Relaxed structures: Fe3Si

In Fe3Si, every Fe atom was replaced by Mn, Ni, Ru or Ir. Each began in the structure of Fe3Si, and the atoms and the lattice relaxed within its symmetry.

Fe3Si (Fm-3m), spin-polarized, relaxed in r2SCAN (VASP):
{"group": "Fm-3m", "cell": {"a": 5.626}, "sites": [["Fe", "4a", 0, 0, 0], ["Fe", "8c", 0.25, 0.25, 0.25], ["Si", "4b", 0, 0, 0.5]]}

Fe3Si (Fm-3m), spin-polarized, relaxed in r2SCAN+rVV10 (VASP):
{"group": "Fm-3m", "cell": {"a": 5.613}, "sites": [["Fe", "4a", 0, 0, 0], ["Fe", "8c", 0.25, 0.25, 0.25], ["Si", "4b", 0, 0, 0.5]]}

Fe3Si (Fm-3m), spin-polarized, relaxed in SCAN+rVV10 (VASP):
{"group": "Fm-3m", "cell": {"a": 5.586}, "sites": [["Fe", "4a", 0, 0, 0], ["Fe", "8c", 0.25, 0.25, 0.25], ["Si", "4b", 0, 0, 0.5]]}

Mn3Si (Fm-3m), spin-polarized, relaxed in r2SCAN (VASP):
{"group": "Fm-3m", "cell": {"a": 5.795}, "sites": [["Mn", "4a", 0, 0, 0], ["Mn", "8c", 0.25, 0.25, 0.25], ["Si", "4b", 0, 0, 0.5]]}

Mn3Si (Fm-3m), spin-polarized, relaxed in r2SCAN+rVV10 (VASP):
{"group": "Fm-3m", "cell": {"a": 5.778}, "sites": [["Mn", "4a", 0, 0, 0], ["Mn", "8c", 0.25, 0.25, 0.25], ["Si", "4b", 0, 0, 0.5]]}

Mn3Si (Fm-3m), spin-polarized, relaxed in SCAN+rVV10 (VASP):
{"group": "Fm-3m", "cell": {"a": 5.764}, "sites": [["Mn", "4a", 0, 0, 0], ["Mn", "8c", 0.25, 0.25, 0.25], ["Si", "4b", 0, 0, 0.5]]}

Ni3Si (Fm-3m), unstable to distortion according to a learned potential, relaxed in r2SCAN (VASP):
{"group": "Fm-3m", "cell": {"a": 5.516}, "sites": [["Ni", "4a", 0, 0, 0], ["Ni", "8c", 0.25, 0.25, 0.25], ["Si", "4b", 0, 0, 0.5]]}

Ni3Si (Fm-3m), unstable to distortion according to a learned potential, relaxed in r2SCAN+rVV10 (VASP):
{"group": "Fm-3m", "cell": {"a": 5.504}, "sites": [["Ni", "4a", 0, 0, 0], ["Ni", "8c", 0.25, 0.25, 0.25], ["Si", "4b", 0, 0, 0.5]]}

Ni3Si (Fm-3m), unstable to distortion according to a learned potential, relaxed in SCAN+rVV10 (VASP):
{"group": "Fm-3m", "cell": {"a": 5.487}, "sites": [["Ni", "4a", 0, 0, 0], ["Ni", "8c", 0.25, 0.25, 0.25], ["Si", "4b", 0, 0, 0.5]]}

Ru3Si (Fm-3m), spin-polarized, unstable to distortion according to a learned potential, relaxed in r2SCAN (VASP):
{"group": "Fm-3m", "cell": {"a": 6.011}, "sites": [["Ru", "4a", 0, 0, 0], ["Ru", "8c", 0.25, 0.25, 0.25], ["Si", "4b", 0, 0, 0.5]]}

Ru3Si (Fm-3m), spin-polarized, unstable to distortion according to a learned potential, relaxed in r2SCAN+rVV10 (VASP):
{"group": "Fm-3m", "cell": {"a": 5.995}, "sites": [["Ru", "4a", 0, 0, 0], ["Ru", "8c", 0.25, 0.25, 0.25], ["Si", "4b", 0, 0, 0.5]]}

Ru3Si (Fm-3m), spin-polarized, unstable to distortion according to a learned potential, relaxed in SCAN+rVV10 (VASP):
{"group": "Fm-3m", "cell": {"a": 5.969}, "sites": [["Ru", "4a", 0, 0, 0], ["Ru", "8c", 0.25, 0.25, 0.25], ["Si", "4b", 0, 0, 0.5]]}

Ir3Si (Fm-3m), unstable to distortion according to a learned potential, relaxed in PBEsol (VASP):
{"group": "Fm-3m", "cell": {"a": 6.08}, "sites": [["Ir", "4a", 0, 0, 0], ["Ir", "8c", 0.25, 0.25, 0.25], ["Si", "4b", 0, 0, 0.5]]}

Ir3Si (Fm-3m), unstable to distortion according to a learned potential, relaxed in r2SCAN+rVV10 (VASP):
{"group": "Fm-3m", "cell": {"a": 6.09}, "sites": [["Ir", "4a", 0, 0, 0], ["Ir", "8c", 0.25, 0.25, 0.25], ["Si", "4b", 0, 0, 0.5]]}

Ir3Si (Fm-3m), unstable to distortion according to a learned potential, relaxed in SCAN+rVV10 (VASP):
{"group": "Fm-3m", "cell": {"a": 6.021}, "sites": [["Ir", "4a", 0, 0, 0], ["Ir", "8c", 0.25, 0.25, 0.25], ["Si", "4b", 0, 0, 0.5]]}

Ni3Si (Fm-3m), held on the lattice of Fe3Si, spin-polarized, relaxed in r2SCAN (VASP):
{"group": "Fm-3m", "cell": {"a": 5.626}, "sites": [["Ni", "4a", 0, 0, 0], ["Ni", "8c", 0.25, 0.25, 0.25], ["Si", "4b", 0, 0, 0.5]]}

Ni3Si (Fm-3m), held on the lattice of Fe3Si, spin-polarized, relaxed in PBEsol (VASP):
{"group": "Fm-3m", "cell": {"a": 5.532}, "sites": [["Ni", "4a", 0, 0, 0], ["Ni", "8c", 0.25, 0.25, 0.25], ["Si", "4b", 0, 0, 0.5]]}

Ni3Si (Fm-3m), held on the lattice of Fe3Si, spin-polarized, relaxed in r2SCAN+rVV10 (VASP):
{"group": "Fm-3m", "cell": {"a": 5.613}, "sites": [["Ni", "4a", 0, 0, 0], ["Ni", "8c", 0.25, 0.25, 0.25], ["Si", "4b", 0, 0, 0.5]]}

Ni3Si (Fm-3m), held on the lattice of Fe3Si, spin-polarized, relaxed in SCAN+rVV10 (VASP):
{"group": "Fm-3m", "cell": {"a": 5.586}, "sites": [["Ni", "4a", 0, 0, 0], ["Ni", "8c", 0.25, 0.25, 0.25], ["Si", "4b", 0, 0, 0.5]]}
